Relaxed structures: Na2Ti3Cl8

In Na2Ti3Cl8, every Ti atom was replaced by Zr or Hf. Each began in the structure of Na2Ti3Cl8, and the atoms and the lattice relaxed within its symmetry.

Na2Zr3Cl8 (R3m), relaxed in PBEsol (VASP):
{"group": "R3m", "cell": {"a": 7.085, "c": 20.713}, "sites": [["Cl", "3a", 0, 0, 0.3969], ["Cl", "3a", 0, 0, 0.578], ["Cl", "9b", 0.0004, 0.5002, 0.5959], ["Cl", "9b", 0.1673, 0.3346, 0.746], ["Na", "3a", 0, 0, 0.1724], ["Na", "3a", 0, 0, 0.8396], ["Zr", "9b", 0.1923, 0.3847, 0.3326]]}

Na2Hf3Cl8 (R3m), relaxed in PBEsol (VASP):
{"group": "R3m", "cell": {"a": 6.987, "c": 20.668}, "sites": [["Cl", "3a", 0, 0, 0.4224], ["Cl", "3a", 0, 0, 0.6039], ["Cl", "9b", 0.0026, 0.5013, 0.5882], ["Cl", "9b", 0.1674, 0.3347, 0.7359], ["Hf", "9b", 0.0523, 0.5261, 0.0009], ["Na", "3a", 0, 0, 0.1613], ["Na", "3a", 0, 0, 0.8268]]}

Na2Hf3Cl8 (R3m), held on the lattice of Na2Ti3Cl8, relaxed in r2SCAN (VASP):
{"group": "R3m", "cell": {"a": 6.89, "c": 20.31}, "sites": [["Cl", "3a", 0, 0, 0.4271], ["Cl", "3a", 0, 0, 0.6001], ["Cl", "9b", 0.0066, 0.5033, 0.5855], ["Cl", "9b", 0.1689, 0.3378, 0.7381], ["Hf", "9b", 0.0521, 0.526, 0.0009], ["Na", "3a", 0, 0, 0.1623], ["Na", "3a", 0, 0, 0.8264]]}

Na2Hf3Cl8 (R3m), held on the lattice of Na2Ti3Cl8, relaxed in PBEsol (VASP):
{"group": "R3m", "cell": {"a": 6.817, "c": 20.274}, "sites": [["Cl", "3a", 0, 0, 0.4248], ["Cl", "3a", 0, 0, 0.5991], ["Cl", "9b", 0.0089, 0.5045, 0.5869], ["Cl", "9b", 0.17, 0.34, 0.7375], ["Hf", "9b", 0.0479, 0.5239, 0.0008], ["Na", "3a", 0, 0, 0.1642], ["Na", "3a", 0, 0, 0.8258]]}
